Relaxed structures: Pb4SSe3

Films of Pb4SSe3 were cut with (001) or (100) faces. Each has the bulk's composition, and bare surfaces. Indices refer to the conventional cell of the ordered crystal (P21/m). On the cubic axes of the simpler crystal in which S and Se aren't told apart, (001) is of the type {100} and (100) is of the type {110}. The in-plane lattice was held at the bulk's, and all atoms relaxed.

Pb4SSe3 (P21/m), relaxed in PBEsol:
{"group": "P2_1/m", "cell": {"a": 8.552, "b": 4.275, "c": 12.14, "beta": 90.0}, "sites": [["Pb", "2e", 0.1256, 0.75, 0.3744], ["Pb", "2e", 0.1325, 0.75, 0.8759], ["Pb", "2e", 0.3756, 0.25, 0.6294], ["Pb", "2e", 0.3815, 0.25, 0.1212], ["S", "2e", 0.3758, 0.25, 0.8764], ["Se", "2e", 0.1249, 0.75, 0.1243], ["Se", "2e", 0.1252, 0.75, 0.6254], ["Se", "2e", 0.3754, 0.25, 0.3749]]}

Pb4SSe3 (P21/m), relaxed in r2SCAN:
{"group": "P2_1/m", "cell": {"a": 8.659, "b": 4.329, "c": 12.284, "beta": 90.0}, "sites": [["Pb", "2e", 0.1256, 0.75, 0.6257], ["Pb", "2e", 0.1322, 0.75, 0.124], ["Pb", "2e", 0.3757, 0.25, 0.3708], ["Pb", "2e", 0.3814, 0.25, 0.8789], ["S", "2e", 0.3757, 0.25, 0.1237], ["Se", "2e", 0.1253, 0.75, 0.8757], ["Se", "2e", 0.1254, 0.75, 0.3743], ["Se", "2e", 0.3754, 0.25, 0.6255]]}

Pb4SSe3 (P21/m), relaxed in r2SCAN+rVV10:
{"group": "P2_1/m", "cell": {"a": 8.608, "b": 4.303, "c": 12.211, "beta": 90.0}, "sites": [["Pb", "2e", 0.1256, 0.75, 0.6256], ["Pb", "2e", 0.1322, 0.75, 0.1241], ["Pb", "2e", 0.3756, 0.25, 0.3708], ["Pb", "2e", 0.3814, 0.25, 0.8788], ["S", "2e", 0.3757, 0.25, 0.1239], ["Se", "2e", 0.1252, 0.75, 0.8756], ["Se", "2e", 0.1253, 0.75, 0.3744], ["Se", "2e", 0.3754, 0.25, 0.6254]]}

The (001) surface of Pb4SSe3 (P21/m), 12.1 Å film, relaxed in HSE06:
16
Lattice="8.6507 0 0 0 4.324 0 0 0 22.104" pbc="T T F"
Se 7.595 1.081 6.506
Se 3.267 1.081 6.555
Pb 1.092 3.243 6.553
Pb 5.426 3.243 6.561
S 5.435 3.243 9.275
Pb 3.32 1.081 9.386
Pb 7.516 1.081 9.364
Se 1.104 3.243 9.389
Se 7.546 1.081 12.715
Pb 1.134 3.243 12.74
Pb 5.331 3.243 12.718
S 3.216 1.081 12.829
Pb 3.224 1.081 15.543
Se 5.384 3.243 15.549
Pb 7.558 1.081 15.551
Se 1.055 3.243 15.598

The (001) surface of Pb4SSe3 (P21/m), 12.1 Å film, relaxed in PBEsol:
16
Lattice="8.5524 0 0 0 4.2755 0 0 0 22.104" pbc="T T F"
Se 7.492 1.069 6.549
Se 3.217 1.069 6.61
Pb 1.074 3.207 6.634
Pb 5.352 3.207 6.679
Pb 7.428 1.069 9.435
S 5.357 3.207 9.421
Pb 3.273 1.069 9.482
Se 1.076 3.207 9.483
Se 7.476 1.069 12.621
Pb 5.279 3.207 12.622
S 3.195 1.069 12.683
Pb 1.124 3.207 12.669
Pb 3.2 1.069 15.425
Pb 7.478 1.069 15.47
Se 5.335 3.207 15.494
Se 1.06 3.207 15.554

The (001) surface of Pb4SSe3 (P21/m), 12.1 Å film, relaxed in r2SCAN:
16
Lattice="8.659 0 0 0 4.3287 0 0 0 22.104" pbc="T T F"
Se 7.597 1.082 6.514
Se 3.265 1.082 6.572
Pb 1.09 3.247 6.551
Pb 5.426 3.247 6.564
S 5.435 3.247 9.293
Pb 3.321 1.082 9.416
Pb 7.522 1.082 9.385
Se 1.1 3.247 9.398
Se 7.558 1.082 12.705
Pb 1.137 3.247 12.719
Pb 5.338 3.247 12.688
S 3.224 1.082 12.811
Pb 3.232 1.082 15.54
Se 5.393 3.247 15.532
Pb 7.568 1.082 15.553
Se 1.062 3.247 15.59

The (001) surface of Pb4SSe3 (P21/m), 12.1 Å film, relaxed in r2SCAN+rVV10:
16
Lattice="8.6083 0 0 0 4.3035 0 0 0 22.104" pbc="T T F"
Se 7.551 1.076 6.544
Se 3.246 1.076 6.61
Pb 1.086 3.228 6.58
Pb 5.394 3.228 6.605
S 5.403 3.228 9.342
Pb 7.48 1.076 9.42
Se 1.093 3.228 9.431
Pb 3.301 1.076 9.463
Pb 5.307 3.228 12.641
Se 7.515 1.076 12.673
Pb 1.128 3.228 12.683
S 3.205 1.076 12.762
Pb 3.214 1.076 15.499
Pb 7.522 1.076 15.523
Se 5.362 3.228 15.494
Se 1.057 3.228 15.56

The (100) surface of Pb4SSe3 (P21/m), 8.6 Å film, relaxed in HSE06:
16
Lattice="4.324 0 0 0 12.2723 0 0 0 19.4146" pbc="T T F"
Pb 3.243 1.744 6.447
Pb 3.243 7.872 6.487
Se 3.243 4.959 6.561
Se 3.243 11.115 6.724
S 1.081 1.912 8.124
Se 1.081 8.045 8.322
Pb 1.081 4.735 8.417
Pb 1.081 11.009 8.567
Pb 3.243 1.263 10.848
Pb 3.243 7.537 10.998
Se 3.243 4.227 11.092
S 3.243 10.36 11.291
Se 1.081 1.157 12.69
Pb 1.081 4.4 12.927
Se 1.081 7.313 12.854
Pb 1.081 10.529 12.968

The (100) surface of Pb4SSe3 (P21/m), 8.6 Å film, relaxed in PBEsol:
16
Lattice="4.2755 0 0 0 12.1406 0 0 0 19.4146" pbc="T T F"
Se 3.207 4.573 6.549
Pb 3.207 1.52 6.577
Pb 3.207 7.599 6.584
Se 3.207 10.655 6.698
S 1.069 1.547 8.291
Pb 1.069 4.508 8.429
Se 1.069 7.61 8.442
Pb 1.069 10.696 8.571
Pb 3.207 1.444 10.844
Se 3.207 4.53 10.973
Pb 3.207 7.632 10.985
S 3.207 10.593 11.123
Se 1.069 1.485 12.717
Pb 1.069 4.541 12.83
Pb 1.069 10.62 12.838
Se 1.069 7.568 12.866

The (100) surface of Pb4SSe3 (P21/m), 8.6 Å film, relaxed in r2SCAN:
16
Lattice="4.3287 0 0 0 12.284 0 0 0 19.4146" pbc="T T F"
Pb 3.247 1.862 6.47
Pb 3.247 7.993 6.472
Se 3.247 5.094 6.642
Se 3.247 11.259 6.778
S 1.082 2.052 8.155
Se 1.082 8.191 8.306
Pb 1.082 4.844 8.5
Pb 1.082 11.108 8.626
Pb 3.247 1.176 10.789
Pb 3.247 7.439 10.914
Se 3.247 4.093 11.108
S 3.247 10.232 11.259
Se 1.082 1.025 12.637
Se 1.082 7.19 12.773
Pb 1.082 4.291 12.943
Pb 1.082 10.422 12.945

The (100) surface of Pb4SSe3 (P21/m), 8.6 Å film, relaxed in r2SCAN+rVV10:
16
Lattice="4.3035 0 0 0 12.2109 0 0 0 19.4146" pbc="T T F"
Pb 3.228 1.923 6.52
Pb 3.228 8.017 6.494
Se 3.228 5.114 6.707
Se 3.228 11.241 6.821
S 1.076 2.092 8.214
Se 1.076 8.195 8.332
Pb 1.076 4.877 8.571
Pb 1.076 11.09 8.675
Pb 3.228 1.12 10.739
Pb 3.228 7.334 10.843
Se 3.228 4.016 11.083
S 3.228 10.119 11.2
Se 1.076 0.97 12.594
Se 1.076 7.096 12.708
Pb 1.076 4.194 12.921
Pb 1.076 10.288 12.895
